Sr3Sc2TiO9 (P-3m1)

This crystal was derived from Ba3Sc2HfO9 (P-3m1) by replacing Ba by Sr, then replacing Hf by Ti.

Structure relaxed by r2SCAN in the program VASP. Relaxed separately: the machine-learned potential SevenNet-0.

Computing times, on virtual CPUs of a shared Intel Xeon server
Method | k-points | One run
r2SCAN (VASP) | 6×6×4 | not given
r2SCAN (GPAW) | 6×6×4 | 10 min on 8 CPUs
SCAN+rVV10 (VASP) | 6×6×4 | not given
SevenNet-0 | n/a | under 1 s on 1 CPU
One run is the wall time to compute the 15-atom cell from scratch, at fixed geometry with those k-points, plus any analysis of its bands, orbitals and charges, which differs between methods.

A machine-learned potential finds that this structure, once disturbed, distorts and gains at least 7 meV per atom. The density of states is a broadened average over interpolated bands, and can be 20% or more from the value at the Fermi level itself.

The crystal is trigonal, P-3m1 (No. 164), with a = 5.715 Å, c = 7.018 Å. Its sites are O 3e (0, 1/2, 0), 6i (0.3220, 0.1610, 0.341); Sc 2d (2/3, 1/3, 0.171); Sr 1a (0, 0, 0), 2d (1/3, 2/3, 0.331); Ti 1b (0, 0, 1/2).

Property | r2SCAN | SevenNet-0
Formation energy (eV/atom) | −3.207 | −2.952
Volume per atom (Å³) | 13.24 | 13.46
Density of states within 0.4 eV of E_F (states/eV per atom) | 0.66 | n/a

It has no band gap in r2SCAN, and the states at the Fermi level are mainly O p. The hybrid HSE06 in the program VASP has no result, as it failed a test of convergence.

At 0 K, SevenNet-0 finds it unstable, with imaginary vibration at the zone centre (down to 84i cm⁻¹).